Relaxed structures: TaNbCo6

A uniaxial stress strained TaNbCo6 along [001]. Positive strain is tensile. The atoms and the rest of the lattice relaxed, so that the only stress is the imposed one.

TaNbCo6 (P4/mmm), relaxed in PBEsol (VASP):
{"group": "P4/mmm", "cell": {"a": 3.585, "c": 7.17}, "sites": [["Co", "1c", 0.5, 0.5, 0], ["Co", "1d", 0.5, 0.5, 0.5], ["Co", "4i", 0, 0.5, 0.2503], ["Nb", "1b", 0, 0, 0.5], ["Ta", "1a", 0, 0, 0]]}

TaNbCo6 (P4/mmm), +1.5% uniaxial strain along [001], relaxed in PBEsol (VASP):
{"group": "P4/mmm", "cell": {"a": 3.568, "c": 7.277}, "sites": [["Co", "1c", 0.5, 0.5, 0], ["Co", "1d", 0.5, 0.5, 0.5], ["Co", "4i", 0, 0.5, 0.2503], ["Nb", "1b", 0, 0, 0.5], ["Ta", "1a", 0, 0, 0]]}

TaNbCo6 (P4/mmm), +3% uniaxial strain along [001], relaxed in PBEsol (VASP):
{"group": "P4/mmm", "cell": {"a": 3.553, "c": 7.385}, "sites": [["Co", "1c", 0.5, 0.5, 0], ["Co", "1d", 0.5, 0.5, 0.5], ["Co", "4i", 0, 0.5, 0.2502], ["Nb", "1b", 0, 0, 0.5], ["Ta", "1a", 0, 0, 0]]}

TaNbCo6 (P4/mmm), +4.5% uniaxial strain along [001], relaxed in PBEsol (VASP):
{"group": "P4/mmm", "cell": {"a": 3.538, "c": 7.493}, "sites": [["Co", "1c", 0.5, 0.5, 0], ["Co", "1d", 0.5, 0.5, 0.5], ["Co", "4i", 0, 0.5, 0.2502], ["Nb", "1b", 0, 0, 0.5], ["Ta", "1a", 0, 0, 0]]}

TaNbCo6 (P4/mmm), +4.5% uniaxial strain along [001], other dimensions held, relaxed in PBEsol (VASP):
{"group": "P4/mmm", "cell": {"a": 3.585, "c": 7.493}, "sites": [["Co", "1c", 0.5, 0.5, 0], ["Co", "1d", 0.5, 0.5, 0.5], ["Co", "4i", 0, 0.5, 0.2501], ["Nb", "1b", 0, 0, 0.5], ["Ta", "1a", 0, 0, 0]]}
